Pt6GeSb (I4mm)

This crystal was built from Pt3Sb (I4/mmm) by making a 1 + 1 superlattice of Sb and As (001) planes, then replacing As by Ge.

How was it computed?
The geometry is from PBE (VASP, 500 eV cutoff) under symmetry constraints. Values from the machine-learned potential PET-OMAD-S follow a separate relaxation.

Computing times, on virtual CPUs of a shared server
Method | k-points | One run
PBE (VASP) | 9×9×9 | 3.2 min on 1 CPU
r2SCAN (VASP) | 9×9×9 | 2.7 min on 4 CPUs
PET-OMAD-S | n/a | under 1 s on 1 CPU
One run is the wall time to compute the 8-atom cell from scratch, at fixed geometry with those k-points, plus any analysis of its bands, orbitals and charges, which differs between methods.

A machine-learned potential finds that this structure, once disturbed, distorts and gains at least 58 meV per atom. The density of states is a broadened average over interpolated bands, and can be 20% or more from the value at the Fermi level itself.

What does the calculation predict?
Formation energy (eV/atom): PBE gives −0.177, PET-OMAD-S gives −0.209
Volume per atom (Å³): PBE gives 16.56, PET-OMAD-S gives 15.81
Bulk modulus (GPa): PET-OMAD-S gives 194
Density of states at E_F (states/eV per atom): PBE gives 0.69

It has no band gap in PBE, and the states at the Fermi level are mainly Pt d.

What is known of its stability?
At 0 K, PET-OMAD-S finds it unstable, with imaginary vibration in a supercell of 32 atoms (down to 49i cm⁻¹).

Where are the atoms?
The crystal is tetragonal (I4mm). Its primitive cell in fractional coordinates:
a, b, c = 3.928, 3.928, 9.025 Å; α, β, γ = 77.43°, 77.43°, 90°
Ge 0.8681 0.8681 0.2638
Sb 0.141 0.141 0.7179
Pt 0.9932 0.4932 0.0135
Pt 0.4932 0.9932 0.0135
Pt 0.7575 0.2575 0.4851
Pt 0.2575 0.7575 0.4851
Pt 0.6093 0.6093 0.7814
Pt 0.3802 0.3802 0.2397